Relaxed structures: HfSi2

In HfSi2, one Si atom in 20 (next to 4 Hf and 4 Si) was replaced by Be or Pd. All runs used one cell of 30 atoms, in which the atoms and the lattice relaxed.

HfSi2 (C2/c), relaxed in PBEsol (GPAW):
{"group": "C2/c", "cell": {"a": 3.661, "b": 14.402, "c": 3.641, "beta": 90.01}, "sites": [["Hf", "4e", 0, 0.1048, 0.25], ["Si", "4e", 0, 0.2503, 0.75], ["Si", "4e", 0, 0.4448, 0.25]]}

HfSi2 (C2/c), relaxed in SG4 (VASP):
{"group": "C2/c", "cell": {"a": 3.655, "b": 14.321, "c": 3.632, "beta": 90.01}, "sites": [["Hf", "4e", 0, 0.1045, 0.25], ["Si", "4e", 0, 0.2503, 0.75], ["Si", "4e", 0, 0.4445, 0.25]]}

Be substituting for Si (next to 4 Hf and 4 Si) in HfSi2 (C2/c), 1 in 20, relaxed in r2SCAN (VASP):
30
Lattice="-3.6536 0 -7.2591 7.3022 0 -3.627 1.8268 -7.2668 3.6296" pbc="T T T"
Hf 3.651 -1.51 -8.142
Si 0.016 -3.642 -6.376
Hf 1.824 -5.735 -6.346
Hf 5.476 -5.74 -6.349
Si 3.675 -3.635 -6.33
Si -1.849 -0.81 -6.343
Si 1.823 -0.763 -6.347
Si 5.476 -0.752 -6.349
Si -1.882 -3.632 -4.607
Si 0.001 -6.511 -4.522
Si 3.648 -6.511 -4.549
Si 1.825 -3.63 -4.536
Si 5.531 -3.632 -4.464
Hf -0.003 -1.527 -4.539
Hf 3.652 -1.527 -4.532
Hf 5.457 -5.759 -2.722
Hf 1.825 -5.735 -2.726
Si -0.026 -3.635 -2.741
Si 3.633 -3.642 -2.695
Be 7.302 -3.637 -2.72
Si 1.826 -0.763 -2.725
Si 5.498 -0.81 -2.729
Si 5.548 -3.631 -0.965
Si -0.001 -6.46 -0.904
Si 3.651 -6.487 -0.906
Si 7.303 -6.46 -0.909
Hf -0.002 -1.51 -0.93
Hf 3.651 -1.529 -0.906
Si 1.755 -3.631 -0.847
Hf 1.845 -5.759 0.909

Be substituting for Si (next to 4 Hf and 4 Si) in HfSi2 (C2/c), 1 in 20, relaxed in PBEsol (GPAW):
30
Lattice="-3.6548 0 -7.2702 7.307 0 -3.6339 1.8274 -7.1661 3.6351" pbc="T T T"
Hf 3.654 -1.477 -8.157
Hf 1.826 -5.67 -6.357
Hf 5.48 -5.672 -6.36
Si 0.018 -3.589 -6.387
Si -1.851 -0.835 -6.354
Si 1.826 -0.784 -6.357
Si 5.48 -0.773 -6.36
Si 3.678 -3.582 -6.341
Si 3.652 -6.389 -4.556
Si -1.885 -3.584 -4.617
Si 0.001 -6.389 -4.53
Si 1.826 -3.582 -4.543
Si 5.538 -3.584 -4.469
Hf -0.003 -1.492 -4.548
Hf 3.655 -1.492 -4.539
Hf 1.826 -5.67 -2.73
Hf 5.462 -5.691 -2.726
Si -0.026 -3.582 -2.746
Si 3.635 -3.589 -2.699
Be 7.307 -3.581 -2.725
Si 1.827 -0.784 -2.729
Si 5.503 -0.835 -2.732
Si 5.553 -3.583 -0.969
Si 3.654 -6.365 -0.908
Si -0.001 -6.337 -0.905
Si 7.308 -6.337 -0.911
Hf -0.001 -1.477 -0.929
Hf 3.654 -1.494 -0.908
Si 1.754 -3.583 -0.848
Hf 1.845 -5.691 0.91

Be substituting for Si (next to 4 Hf and 4 Si) in HfSi2 (C2/c), 1 in 20, relaxed in SG4 (VASP):
30
Lattice="-3.6484 0 -7.2559 7.294 0 -3.6265 1.8242 -7.1248 3.6279" pbc="T T T"
Hf 3.648 -1.463 -8.142
Si 0.017 -3.568 -6.375
Hf 1.823 -5.643 -6.344
Hf 5.47 -5.645 -6.348
Si 3.672 -3.56 -6.328
Si -1.847 -0.834 -6.342
Si 1.823 -0.785 -6.345
Si 5.47 -0.773 -6.348
Si -1.881 -3.564 -4.608
Si 0 -6.348 -4.522
Si 3.645 -6.348 -4.546
Si 1.823 -3.561 -4.534
Si 5.527 -3.564 -4.461
Hf -0.003 -1.478 -4.54
Hf 3.649 -1.478 -4.529
Hf 5.453 -5.663 -2.72
Hf 1.823 -5.643 -2.724
Si -0.026 -3.56 -2.741
Si 3.628 -3.568 -2.694
Be 7.294 -3.56 -2.72
Si 1.823 -0.785 -2.724
Si 5.493 -0.834 -2.726
Si 5.544 -3.562 -0.966
Si -0.001 -6.296 -0.904
Si 3.647 -6.324 -0.906
Si 7.295 -6.296 -0.909
Hf -0.002 -1.463 -0.927
Hf 3.647 -1.48 -0.906
Si 1.751 -3.562 -0.846
Hf 1.841 -5.663 0.908

Pd substituting for Si (next to 4 Hf and 4 Si) in HfSi2 (C2/c), 1 in 20, relaxed in r2SCAN (VASP):
30
Lattice="-3.6721 0 -7.292 7.3409 0 -3.6443 1.836 -7.2676 3.646" pbc="T T T"
Hf 3.669 -1.484 -8.136
Hf 5.505 -5.752 -6.379
Hf 1.827 -5.745 -6.371
Si 0.012 -3.639 -6.398
Si 3.691 -3.633 -6.362
Si -1.876 -0.84 -6.367
Si 1.815 -0.769 -6.371
Si 5.505 -0.725 -6.379
Si 3.664 -6.53 -4.577
Si -1.858 -3.637 -4.595
Si 1.835 -3.636 -4.557
Hf 0.002 -1.516 -4.553
Hf 3.667 -1.516 -4.561
Si 0.005 -6.53 -4.536
Si 5.527 -3.637 -4.518
Si -0.022 -3.633 -2.752
Hf 5.451 -5.766 -2.731
Hf 1.842 -5.745 -2.743
Si 3.657 -3.639 -2.715
Pd 7.341 -3.612 -2.733
Si 1.854 -0.769 -2.743
Si 5.545 -0.84 -2.746
Hf 0 -1.484 -0.977
Si 3.671 -6.491 -0.911
Si -0.001 -6.442 -0.909
Si 7.342 -6.442 -0.913
Si 1.802 -3.634 -0.884
Si 5.539 -3.634 -0.937
Hf 3.671 -1.527 -0.911
Hf 1.89 -5.766 0.909

Pd substituting for Si (next to 4 Hf and 4 Si) in HfSi2 (C2/c), 1 in 20, relaxed in PBEsol (GPAW):
30
Lattice="-3.6739 0 -7.3018 7.3455 0 -3.6498 1.8369 -7.1694 3.6509" pbc="T T T"
Hf 3.671 -1.45 -8.147
Hf 1.83 -5.681 -6.38
Hf 5.509 -5.689 -6.388
Si 0.012 -3.588 -6.408
Si 3.695 -3.583 -6.369
Si -1.878 -0.866 -6.377
Si 1.815 -0.789 -6.377
Si 5.509 -0.741 -6.388
Si 3.666 -6.413 -4.584
Si -1.866 -3.591 -4.608
Si 1.836 -3.588 -4.563
Hf 0 -1.484 -4.561
Hf 3.672 -1.484 -4.565
Si 0.006 -6.413 -4.542
Si 5.538 -3.591 -4.519
Si -0.023 -3.583 -2.757
Hf 1.842 -5.681 -2.746
Hf 5.457 -5.703 -2.735
Si 3.659 -3.588 -2.718
Pd 7.346 -3.553 -2.737
Si 5.55 -0.866 -2.749
Si 1.857 -0.789 -2.749
Hf 0.001 -1.45 -0.979
Si 3.673 -6.37 -0.912
Si 0 -6.319 -0.909
Si 7.346 -6.319 -0.915
Si 1.796 -3.587 -0.88
Si 5.55 -3.587 -0.945
Hf 3.673 -1.492 -0.912
Hf 1.889 -5.703 0.911

Pd substituting for Si (next to 4 Hf and 4 Si) in HfSi2 (C2/c), 1 in 20, relaxed in SG4 (VASP):
30
Lattice="-3.6674 0 -7.2867 7.3332 0 -3.6425 1.8337 -7.1294 3.6433" pbc="T T T"
Hf 3.665 -1.439 -8.131
Hf 1.827 -5.654 -6.367
Hf 5.5 -5.662 -6.375
Si 0.012 -3.567 -6.394
Si 3.688 -3.564 -6.357
Si -1.875 -0.866 -6.364
Si 1.812 -0.789 -6.364
Si 5.5 -0.741 -6.375
Si 3.66 -6.374 -4.574
Si -1.861 -3.571 -4.596
Si 1.833 -3.568 -4.554
Hf 0 -1.471 -4.551
Hf 3.666 -1.471 -4.556
Si 0.005 -6.374 -4.533
Si 5.527 -3.571 -4.511
Si -0.022 -3.564 -2.751
Hf 1.839 -5.654 -2.741
Hf 5.448 -5.674 -2.73
Si 3.654 -3.567 -2.713
Pd 7.333 -3.532 -2.732
Si 5.541 -0.866 -2.744
Si 1.854 -0.789 -2.743
Hf 0 -1.439 -0.977
Si 0 -6.278 -0.907
Si 3.667 -6.331 -0.91
Si 7.334 -6.278 -0.914
Si 1.795 -3.567 -0.879
Si 5.538 -3.567 -0.942
Hf 3.667 -1.479 -0.91
Hf 1.886 -5.674 0.909
